Crystal record: Rh2Pt2Cu3 (C2/m)

Rh2Pt2Cu3 was modelled from Co2Pt2Cu3 (C2/m; itself made from Co by substitution) by replacing Co by Rh.

The DFT code relaxed the cell in r2SCAN, with the DFT code's soft PAW datasets, plane waves to 500 eV, Gaussian smearing of 0.1 eV. A copy was also relaxed with the hybrid HSE06, PBEsol and the machine-learned potential PET-OMat-S.

Computing times, on virtual CPUs of a shared AMD EPYC server
Method | k-points | One run
r2SCAN | 13×13×6 | 2.9 min on 1 CPU
PBEsol | 13×13×6 | 1.8 min on 1 CPU
r2SCAN (second run) | 13×13×6 | 1.7 min on 1 CPU
HSEsol | 11×11×5 | 79 s on 8 CPUs
HSE06 | 11×11×5 | 62 s on 8 CPUs
PET-OMat-S | n/a | under 1 s on 1 CPU
One run is the wall time to compute the 7-atom cell from scratch, at fixed geometry with those k-points, plus any analysis of its bands, orbitals and charges, which differs between methods.

HSE06 tends to make a metal's bands too wide and its moments too large, so a GGA is often nearer to measurement. The density of states is a broadened average over interpolated bands, and can be 20% or more from the value at the Fermi level itself.

Formation energy (eV/atom): r2SCAN gives −0.036, HSE06 gives −0.054, PBEsol gives −0.015, PET-OMat-S gives −0.031
Volume per atom (Å³): r2SCAN gives 13.40, HSE06 gives 13.50, PBEsol gives 13.18, PET-OMat-S gives 13.72
Bulk modulus (GPa): PBEsol gives 228, PET-OMat-S gives 190
Density of states at E_F (states/eV per atom): r2SCAN gives 0.99, HSE06 gives 0.57, PBEsol gives 1.05
Shear modulus (GPa): PBEsol gives 83, PET-OMat-S gives 70
Debye temperature from elasticity (K): PBEsol gives 343, PET-OMat-S gives 317
Highest phonon at Γ (cm⁻¹): PBEsol gives 243, PET-OMat-S gives 228

It has no band gap in r2SCAN, and the states at the Fermi level are mainly Rh d and Pt d. It has none in HSEsol or HSE06 either.

At 0 K, PBEsol finds no imaginary vibration at the zone centre.

The crystal is monoclinic, C2/m (No. 12), with a = 11.372 Å, b = 2.702 Å, c = 6.567 Å, β = 111.6°. Its sites are Rh 4i (0.3592, 0, 0.070); Cu 4i (0.0684, 0, 0.213), 2d (0, 1/2, 1/2); Pt 4i (0.2115, 0, 0.641).